Hexagonal UPt4B from first principles

This crystal was built from UCo4B (P6/mmm) by replacing Co by Pt.

The geometry is from PBEsol (our DFT code, 420 eV cutoff) under symmetry constraints. Single-point runs followed with the hybrid HSE06 (our DFT code).

Computing times, on virtual CPUs of a shared AMD EPYC server
Method | k-points | One run
PBEsol (our DFT code) | 8×8×5 | 91 s on 4 CPUs
TM (VASP) | 8×8×5 | not given
HSE06 (our DFT code) | 8×8×5 | 3.5 min on 16 CPUs
HSEsol (our DFT code) | 8×8×5 | 4.6 min on 16 CPUs
One run is the wall time to compute the 12-atom cell from scratch, at fixed geometry with those k-points, plus any analysis of its bands, orbitals and charges, which differs between methods.

In compounds of U, Np and Pu the orbital moment opposes the spin and is usually the larger, so a spin moment doesn't compare with a measured moment. Several 5f metals to which DFT gives moments, such as δ-Pu and UAl2, really have no magnetic order. Spin-orbit coupling is left out of the properties listed below, though it is strong in a 5f shell. PBEsol: Without a Hubbard U, the 5f levels lie too near the Fermi level, and PBEsol's volumes for magnetic 5f compounds are typically 4 to 5% below the measured ones. HSE06: A partly filled 5f shell can settle in one of several states, which need not be the lowest, nor the same in every cell. HSE06 tends to make a metal's bands too wide and its moments too large, so a GGA is often nearer to measurement. Bulk UPt4B was computed with parallel spins. At its relaxed geometry under PBEsol, the lower of two antiparallel starts ends within 15 meV per magnetic atom, so the true order is left open.

Property | PBEsol | HSE06
Formation energy (eV/atom) | −0.450 | n/a
Spin moment per atom (μB) | 0.35 | 0.35
Volume per atom (Å³) | 15.82 | n/a

It has no band gap in PBEsol, and the states at the Fermi level are mainly U f. It has none in HSE06 or HSEsol either.

At 0 K, the machine-learned potential MACE-MPA-0 finds no imaginary vibration in a supercell of 48 atoms.

The crystal is hexagonal (P6/mmm). Its primitive cell in POSCAR format:
UPt4B
1.0
5.3479 0 0
-2.674 4.6314 0
0 0 7.6656
B Pt U
2 8 2
Direct
0.3333 0.6667 0.5
0.6667 0.3333 0.5
0.3333 0.6667 0
0.6667 0.3333 0
0.5 0 0.7027
0 0.5 0.7027
0.5 0.5 0.7027
0.5 0 0.2973
0 0.5 0.2973
0.5 0.5 0.2973
0 0 0
0 0 0.5